Trigonal PbSiNP from first principles

This crystal was modelled from PbSiNBi (P3m1; itself made from GaN by substitution) by replacing Bi by P.

Method
Quantum ESPRESSO relaxed the cell in rev-vdW-DF2, with GBRV 1.5 ultrasoft PBE pseudopotentials, cutoffs of 45 Ry for the orbitals and 360 Ry for the density, and Gaussian smearing of 0.1 eV. That geometry also served for r2SCAN+rVV10 (VASP).

Computing times, on virtual CPUs of a shared server
Method | k-points | One run
rev-vdW-DF2 (Quantum ESPRESSO) | 11×11×5 | 2.4 min on 6 CPUs
r2SCAN+rVV10 (VASP) | 11×11×5 | not given
One run is the wall time to compute the 4-atom cell from scratch, at fixed geometry with those k-points, plus any analysis of its bands, orbitals and charges, which differs between methods.

A machine-learned potential finds that this structure, once disturbed, distorts and gains at least 30 meV per atom. Spin-orbit coupling is left out of the properties listed below, though the crystal holds Pb. The formation energy's elemental references include orthorhombic P.

Properties
Property | rev-vdW-DF2 | r2SCAN+rVV10
Band gap (eV) | 0.75 | 0.95
Formation energy (eV/atom) | −0.124 | n/a
Volume per atom (Å³) | 21.16 | n/a

In rev-vdW-DF2 the gap is indirect; the valence edge is mainly P p and N p.

Structure
The crystal is trigonal (P3m1). Its primitive cell in POSCAR format:
PbSiNP
1.0
3.5573 0 0
-1.7787 3.0807 0
0 0 7.7221
N Si Pb P
1 1 1 1
Direct
0 0 0.7949
0 0 0.5697
0.6667 0.3333 0.9464
0.6667 0.3333 0.4391

Si has 1 N at 1.74 and 3 P at 2.29 Å; Pb has 3 N at 2.36 Å.